Relaxed structures: GeBi4Te7

Biaxial strain was applied to GeBi4Te7 in the (0001) plane. Positive strain is tensile. The atoms and the rest of the lattice relaxed, so that the only stress is the imposed one.

GeBi4Te7 (P-3m1), -1% biaxial strain in the (0001) plane, relaxed in r2SCAN+rVV10 (our DFT code):
{"group": "P-3m1", "cell": {"a": 4.315, "c": 24.68}, "sites": [["Bi", "2d", "1/3", "2/3", 0.152], ["Bi", "2d", "1/3", "2/3", 0.416], ["Ge", "1a", 0, 0, 0], ["Te", "1b", 0, 0, 0.5], ["Te", "2c", 0, 0, 0.223], ["Te", "2d", "1/3", "2/3", 0.6551], ["Te", "2d", "1/3", "2/3", 0.933]]}

GeBi4Te7 (P-3m1), -1% biaxial strain in the (0001) plane, relaxed in rVV10 (our DFT code):
{"group": "P-3m1", "cell": {"a": 4.414, "c": 24.505}, "sites": [["Bi", "2d", "1/3", "2/3", 0.156], ["Bi", "2d", "1/3", "2/3", 0.4143], ["Ge", "1a", 0, 0, 0], ["Te", "1b", 0, 0, 0.5], ["Te", "2c", 0, 0, 0.2284], ["Te", "2d", "1/3", "2/3", 0.6582], ["Te", "2d", "1/3", "2/3", 0.9307]]}

GeBi4Te7 (P-3m1), -2% biaxial strain in the (0001) plane, relaxed in r2SCAN+rVV10 (our DFT code):
{"group": "P-3m1", "cell": {"a": 4.272, "c": 24.941}, "sites": [["Bi", "2d", "1/3", "2/3", 0.1517], ["Bi", "2d", "1/3", "2/3", 0.4161], ["Ge", "1a", 0, 0, 0], ["Te", "1b", 0, 0, 0.5], ["Te", "2c", 0, 0, 0.2227], ["Te", "2d", "1/3", "2/3", 0.6549], ["Te", "2d", "1/3", "2/3", 0.9332]]}

GeBi4Te7 (P-3m1), -2% biaxial strain in the (0001) plane, relaxed in rVV10 (our DFT code):
{"group": "P-3m1", "cell": {"a": 4.37, "c": 24.771}, "sites": [["Bi", "2d", "1/3", "2/3", 0.1557], ["Bi", "2d", "1/3", "2/3", 0.4145], ["Ge", "1a", 0, 0, 0], ["Te", "1b", 0, 0, 0.5], ["Te", "2c", 0, 0, 0.2281], ["Te", "2d", "1/3", "2/3", 0.6581], ["Te", "2d", "1/3", "2/3", 0.9309]]}

GeBi4Te7 (P-3m1), -3% biaxial strain in the (0001) plane, relaxed in r2SCAN+rVV10 (our DFT code):
{"group": "P-3m1", "cell": {"a": 4.228, "c": 25.203}, "sites": [["Bi", "2d", "1/3", "2/3", 0.1514], ["Bi", "2d", "1/3", "2/3", 0.4163], ["Ge", "1a", 0, 0, 0], ["Te", "1b", 0, 0, 0.5], ["Te", "2c", 0, 0, 0.2225], ["Te", "2d", "1/3", "2/3", 0.6548], ["Te", "2d", "1/3", "2/3", 0.9334]]}

GeBi4Te7 (P-3m1), -3% biaxial strain in the (0001) plane, relaxed in rVV10 (our DFT code):
{"group": "P-3m1", "cell": {"a": 4.325, "c": 25.039}, "sites": [["Bi", "2d", "1/3", "2/3", 0.1553], ["Bi", "2d", "1/3", "2/3", 0.4147], ["Ge", "1a", 0, 0, 0], ["Te", "1b", 0, 0, 0.5], ["Te", "2c", 0, 0, 0.2278], ["Te", "2d", "1/3", "2/3", 0.6579], ["Te", "2d", "1/3", "2/3", 0.9311]]}

GeBi4Te7 (P-3m1), -3% biaxial strain in the (0001) plane, relaxed in LDA (CP2K):
{"group": "P-3m1", "cell": {"a": 4.203, "c": 24.226}, "sites": [["Bi", "2d", "1/3", "2/3", 0.155], ["Bi", "2d", "1/3", "2/3", 0.4144], ["Ge", "1a", 0, 0, 0], ["Te", "1b", 0, 0, 0.5], ["Te", "2c", 0, 0, 0.229], ["Te", "2d", "1/3", "2/3", 0.6598], ["Te", "2d", "1/3", "2/3", 0.9319]]}

GeBi4Te7 (P-3m1), -3% biaxial strain in the (0001) plane, other dimensions held, relaxed in r2SCAN+rVV10 (our DFT code):
{"group": "P-3m1", "cell": {"a": 4.228, "c": 24.409}, "sites": [["Bi", "2d", "1/3", "2/3", 0.1538], ["Bi", "2d", "1/3", "2/3", 0.4148], ["Ge", "1a", 0, 0, 0], ["Te", "1b", 0, 0, 0.5], ["Te", "2c", 0, 0, 0.2268], ["Te", "2d", "1/3", "2/3", 0.6582], ["Te", "2d", "1/3", "2/3", 0.9323]]}

GeBi4Te7 (P-3m1), -3% biaxial strain in the (0001) plane, other dimensions held, relaxed in rVV10 (our DFT code):
{"group": "P-3m1", "cell": {"a": 4.325, "c": 24.239}, "sites": [["Bi", "2d", "1/3", "2/3", 0.1569], ["Bi", "2d", "1/3", "2/3", 0.4136], ["Ge", "1a", 0, 0, 0], ["Te", "1b", 0, 0, 0.5], ["Te", "2c", 0, 0, 0.2311], ["Te", "2d", "1/3", "2/3", 0.6607], ["Te", "2d", "1/3", "2/3", 0.9305]]}
